Relaxed structures: La2Pt3PdSn2

Films of La2Pt3PdSn2 with (11-20) faces were cut to different thicknesses. Each has the bulk's composition, and bare surfaces. The in-plane lattice was held at the bulk's, and all atoms relaxed.

The (11-20) surface of La2Pt3PdSn2 (P3m1), 4.6 Å film, relaxed in r2SCAN:
16
Lattice="9.615 0 0 0 7.9915 0 0 0 15.2984" pbc="T T F"
La 4.815 1.427 6.415
La 9.613 3.867 6.378
Sn 2.397 6.633 6.57
Sn 7.185 6.715 6.56
Pd 6.177 4.176 6.699
Pt 1.286 1.136 6.808
Pt 8.207 1.214 6.819
Pt 3.486 4.135 6.814
Pt 3.486 0.139 8.484
Pt 1.286 5.132 8.491
Pt 8.207 5.21 8.48
Pd 6.177 0.18 8.6
Sn 2.397 2.637 8.729
Sn 7.185 2.719 8.738
La 4.815 5.423 8.883
La 9.613 7.863 8.92

The (11-20) surface of La2Pt3PdSn2 (P3m1), 4.6 Å film, relaxed in PBEsol:
16
Lattice="9.3607 0 0 0 7.962 0 0 0 15.2984" pbc="T T F"
La 4.701 1.433 6.433
La 9.343 3.866 6.413
Sn 7.013 6.674 6.492
Sn 2.322 6.611 6.555
Pt 7.894 1.286 6.748
Pd 6.11 4.057 6.667
Pt 1.25 1.162 6.775
Pt 3.392 4.105 6.803
Pt 3.392 0.124 8.495
Pt 1.25 5.143 8.524
Pd 6.11 0.076 8.631
Pt 7.894 5.267 8.55
Sn 2.322 2.63 8.743
Sn 7.013 2.693 8.806
La 4.701 5.414 8.865
La 9.343 7.847 8.886

The (11-20) surface of La2Pt3PdSn2 (P3m1), 6.9 Å film, relaxed in r2SCAN:
24
Lattice="9.615 0 0 0 7.9915 0 0 0 17.5968" pbc="T T F"
La 4.716 1.394 6.45
La 0.036 3.884 6.496
Sn 2.39 6.634 6.505
Sn 7.237 6.672 6.549
Pt 1.499 1.254 6.686
Pt 8.018 1.306 6.7
Pt 3.362 4.044 6.68
Pd 6.326 4.069 6.665
Pt 3.264 0.002 8.798
Pd 6.314 0.008 8.798
Sn 2.412 2.677 8.798
Sn 7.165 2.683 8.798
Pt 1.535 5.335 8.798
Pt 8.024 5.326 8.798
La 4.782 5.397 8.798
La 9.606 7.963 8.798
Pt 1.499 1.254 10.91
Pt 8.018 1.306 10.896
Pt 3.362 4.044 10.917
Pd 6.326 4.069 10.932
Sn 7.237 6.672 11.048
La 4.716 1.394 11.147
La 0.036 3.884 11.101
Sn 2.39 6.634 11.092

The (11-20) surface of La2Pt3PdSn2 (P3m1), 6.9 Å film, relaxed in PBEsol:
24
Lattice="9.3607 0 0 0 7.962 0 0 0 17.5968" pbc="T T F"
La 4.609 1.402 6.439
La 0.034 3.874 6.479
Sn 2.324 6.62 6.509
Sn 7.047 6.642 6.55
Pt 1.449 1.261 6.671
Pt 7.812 1.302 6.685
Pt 3.244 4.033 6.67
Pd 6.167 4.04 6.656
Pt 3.187 0.005 8.798
Pd 6.14 0.008 8.798
Sn 2.355 2.656 8.798
Sn 6.968 2.667 8.798
Pt 1.48 5.306 8.798
Pt 7.84 5.294 8.798
La 4.659 5.365 8.798
La 9.351 7.935 8.798
Pt 1.449 1.261 10.926
Pt 7.812 1.302 10.912
Pt 3.244 4.033 10.927
Pd 6.167 4.04 10.94
Sn 7.047 6.642 11.047
La 0.034 3.874 11.117
Sn 2.324 6.62 11.088
La 4.609 1.402 11.158

The (11-20) surface of La2Pt3PdSn2 (P3m1), 9.2 Å film, relaxed in r2SCAN:
32
Lattice="9.615 0 0 0 7.9915 0 0 0 19.8952" pbc="T T F"
Sn 7.25 6.693 6.441
La 4.762 1.361 6.49
Sn 2.388 6.67 6.458
La 0.013 3.992 6.55
Pd 6.306 4.037 6.643
Pt 1.329 1.259 6.742
Pt 8.115 1.286 6.735
Pt 3.407 4.028 6.681
Pt 3.234 0.029 8.73
Pt 7.898 5.322 8.739
Pd 6.376 0.019 8.764
Sn 2.42 2.656 8.781
Sn 7.186 2.655 8.804
Pt 1.656 5.313 8.76
La 4.783 5.369 8.801
La 9.596 7.914 8.876
La 9.596 3.918 11.019
Pt 1.656 1.317 11.135
La 4.783 1.373 11.094
Pd 6.376 4.015 11.131
Sn 2.42 6.652 11.114
Sn 7.186 6.651 11.092
Pt 7.898 1.327 11.156
Pt 3.234 4.025 11.165
Pt 3.407 0.032 13.214
Pt 1.329 5.255 13.153
Pt 8.115 5.282 13.161
Pd 6.306 0.041 13.252
La 0.013 7.988 13.345
Sn 2.388 2.674 13.437
La 4.762 5.357 13.405
Sn 7.25 2.697 13.454

The (11-20) surface of La2Pt3PdSn2 (P3m1), 9.2 Å film, relaxed in PBEsol:
32
Lattice="9.3607 0 0 0 7.962 0 0 0 19.8952" pbc="T T F"
La 4.645 1.389 6.479
La 0.011 3.907 6.514
Sn 2.319 6.628 6.463
Sn 7.048 6.654 6.46
Pt 1.461 1.306 6.702
Pt 7.822 1.31 6.709
Pt 3.208 3.992 6.686
Pd 6.159 4.011 6.663
Pt 3.177 0.011 8.744
Pt 7.773 5.306 8.743
Pd 6.19 0.006 8.782
Sn 7.001 2.654 8.84
Pt 1.513 5.296 8.761
La 4.658 5.33 8.785
La 9.348 7.938 8.805
Sn 2.358 2.651 8.851
Sn 2.358 6.632 11.044
Pt 1.513 1.315 11.135
La 4.658 1.349 11.111
Pd 6.19 3.987 11.113
La 9.348 3.957 11.09
Sn 7.001 6.635 11.055
Pt 7.773 1.325 11.152
Pt 3.177 3.992 11.151
Pt 3.208 0.011 13.209
Pd 6.159 0.03 13.233
Pt 1.461 5.287 13.193
Pt 7.822 5.291 13.186
Sn 2.319 2.647 13.432
Sn 7.048 2.673 13.435
La 4.645 5.37 13.416
La 0.011 7.888 13.381

The (11-20) surface of La2Pt3PdSn2 (P3m1), 11.5 Å film, relaxed in r2SCAN:
40
Lattice="9.615 0 0 0 7.9915 0 0 0 22.1935" pbc="T T F"
Sn 2.415 6.664 6.436
La 4.754 1.397 6.493
La 0.024 3.949 6.55
Sn 7.242 6.686 6.451
Pt 1.354 1.225 6.724
Pt 8.109 1.259 6.717
Pt 3.399 4.071 6.703
Pd 6.295 4.095 6.66
Pt 1.618 5.337 8.741
Pt 7.935 5.337 8.745
Pt 3.239 7.983 8.733
Sn 2.398 2.654 8.754
Sn 7.184 2.666 8.763
La 4.786 5.366 8.84
Pd 6.371 7.983 8.754
La 9.603 7.947 8.875
Pt 1.745 1.313 11.097
Pt 7.777 1.333 11.097
La 4.762 1.355 11.097
La 0 3.941 11.097
Pt 3.115 4 11.097
Pd 6.514 4.01 11.097
Sn 2.376 6.643 11.097
Sn 7.246 6.643 11.097
La 9.603 7.947 13.318
Sn 2.398 2.654 13.44
Sn 7.184 2.666 13.431
Pt 7.935 5.337 13.449
La 4.786 5.366 13.354
Pd 6.371 7.983 13.44
Pt 1.618 5.337 13.452
Pt 3.239 7.983 13.461
Pt 1.354 1.225 15.47
Pt 8.109 1.259 15.476
Pt 3.399 4.071 15.491
Pd 6.295 4.095 15.534
La 0.024 3.949 15.644
La 4.754 1.397 15.7
Sn 7.242 6.686 15.743
Sn 2.415 6.664 15.758

The (11-20) surface of La2Pt3PdSn2 (P3m1), 11.5 Å film, relaxed in PBEsol:
40
Lattice="9.3607 0 0 0 7.962 0 0 0 22.1935" pbc="T T F"
Sn 2.321 6.624 6.444
La 4.637 1.393 6.488
La 0.026 3.909 6.523
Sn 7.051 6.654 6.463
Pt 1.426 1.27 6.704
Pt 7.839 1.294 6.701
Pt 3.235 4.018 6.688
Pd 6.161 4.036 6.664
Sn 2.351 2.652 8.817
Sn 6.997 2.663 8.815
Pt 1.535 5.317 8.769
La 4.658 5.348 8.791
Pt 7.769 5.316 8.759
Pt 3.155 7.95 8.761
La 9.348 7.935 8.812
Pd 6.201 7.954 8.787
Pt 1.56 1.302 11.097
La 4.639 1.329 11.097
Pt 7.699 1.315 11.097
Pt 3.13 4.005 11.097
Pd 6.225 4.011 11.097
La 9.35 3.951 11.097
Sn 2.317 6.626 11.097
Sn 7.061 6.615 11.097
Sn 2.351 2.652 13.376
Sn 6.997 2.663 13.379
Pt 1.535 5.317 13.425
La 4.658 5.348 13.403
Pt 7.769 5.316 13.434
Pt 3.155 7.95 13.433
La 9.348 7.935 13.381
Pd 6.201 7.954 13.407
Pt 1.426 1.27 15.49
Pt 7.839 1.294 15.492
Pt 3.235 4.018 15.506
Pd 6.161 4.036 15.529
La 4.637 1.393 15.705
La 0.026 3.909 15.67
Sn 2.321 6.624 15.749
Sn 7.051 6.654 15.731
